Relaxed structures: HgMgSeTe

Shear strain was applied to HgMgSeTe between [11-20] and [0001]. The strain is the decrease of the right angle between them, in hundredths of a radian. Indices refer to the conventional cell of the ordered crystal (R3m). Only the atoms relaxed in the strained cells.

HgMgSeTe (R3m), +2.25% shear strain between [11-20] and [0001], relaxed in PBEsol (VASP):
4
Lattice="-2.2183 -0.025 3.8421 -4.4365 -0.0499 0 2.1378 -7.1245 -1.2807" pbc="T T T"
Mg -2.273 -3.783 1.281
Te -2.212 -0.969 1.28
Hg -4.517 -7.079 2.561
Se -4.489 -4.405 2.562

HgMgSeTe (R3m), +4.5% shear strain between [11-20] and [0001], relaxed in PBEsol (VASP):
4
Lattice="-2.2183 -0.0499 3.8421 -4.4365 -0.0998 0 2.0574 -7.0996 -1.2807" pbc="T T T"
Mg -2.327 -3.807 1.283
Te -2.205 -0.995 1.278
Hg -4.598 -7.129 2.559
Se -4.541 -4.455 2.564

HgMgSeTe (R3m), +6.75% shear strain between [11-20] and [0001], relaxed in PBEsol (VASP):
4
Lattice="-2.2183 -0.0749 3.8421 -4.4365 -0.1497 0 1.977 -7.0746 -1.2807" pbc="T T T"
Mg -2.385 -3.831 1.289
Te -2.196 -1.021 1.273
Hg -4.676 -7.179 2.552
Se -4.596 -4.504 2.571
